Ge4I3Br5 (Cm)

This crystal was derived from GeI2 (P-3m1) by replacing 62.5% of the I by Br in an ordered pattern.

How was it computed?
Structure relaxed by r2SCAN+rVV10 in our DFT code. Also run on that structure: the hybrid HSE06 (VASP).

Computing times, on virtual CPUs of a shared AMD EPYC server
Method | k-points | One run
r2SCAN+rVV10 (our DFT code) | 4×3×3 | 73 s on 2 CPUs
r2SCAN+rVV10 (VASP) | 4×3×3 | not given
GLLB-SC (GPAW) | 4×3×3 | not given
TM (VASP) | 4×3×3 | not given
SCAN0 (VASP) | 2×2×2 | not given
HSE06 (VASP) | 2×2×2 | not given
One run is the wall time to compute the 12-atom cell from scratch, at fixed geometry with those k-points, plus any analysis of its bands, orbitals and charges, which differs between methods.

Spin-orbit coupling is left out of the properties listed below, though the crystal holds I. The formation energy's elemental references include the Br2 molecule and the I2 molecule.

Where are the atoms?
The crystal is monoclinic (Cm). Its primitive cell in POSCAR format:
Ge4I3Br5
1.0
0 0.1344 6.6223
-4.1372 7.0475 0.1427
-4.1372 -7.0475 -0.1427
Ge Br I
4 5 3
Direct
0.9783 0.0047 0.9953
0.9953 0.0084 0.5078
0.9953 0.4922 0.9916
0.0187 0.4935 0.5065
0.2374 0.1819 0.3566
0.2374 0.6434 0.8181
0.7615 0.3202 0.1417
0.7574 0.3322 0.6678
0.7615 0.8583 0.6798
0.2709 0.1648 0.8352
0.2694 0.6604 0.3396
0.7168 0.8401 0.1599

What does the calculation predict?
Property | Method and value
Band gap (eV) | r2SCAN+rVV10 gives 2.26, HSE06 gives 2.73
Formation energy (eV/atom) | r2SCAN+rVV10 gives −0.687
Volume per atom (Å³) | r2SCAN+rVV10 gives 32.17

In r2SCAN+rVV10 the gap is nearly direct in this ordered cell; the valence edge is mainly I p, Br p and Ge s; the conduction edge is mainly Ge p. SCAN0 typically makes a semiconductor's gap 0.7 eV too wide. The hybrid SCAN0 in the program VASP disagrees on the band gap, giving 3.51 eV. Local-orbital LDA in the program CP2K disagrees on the volume per atom, giving 29.84 Å³.

What is known of its stability?
At 0 K, r2SCAN+rVV10 finds no imaginary vibration at the zone centre. Its r2SCAN+rVV10 energy of mixing from GeI2 and GeBr2 in the P-3m1 structure is +4 meV/atom.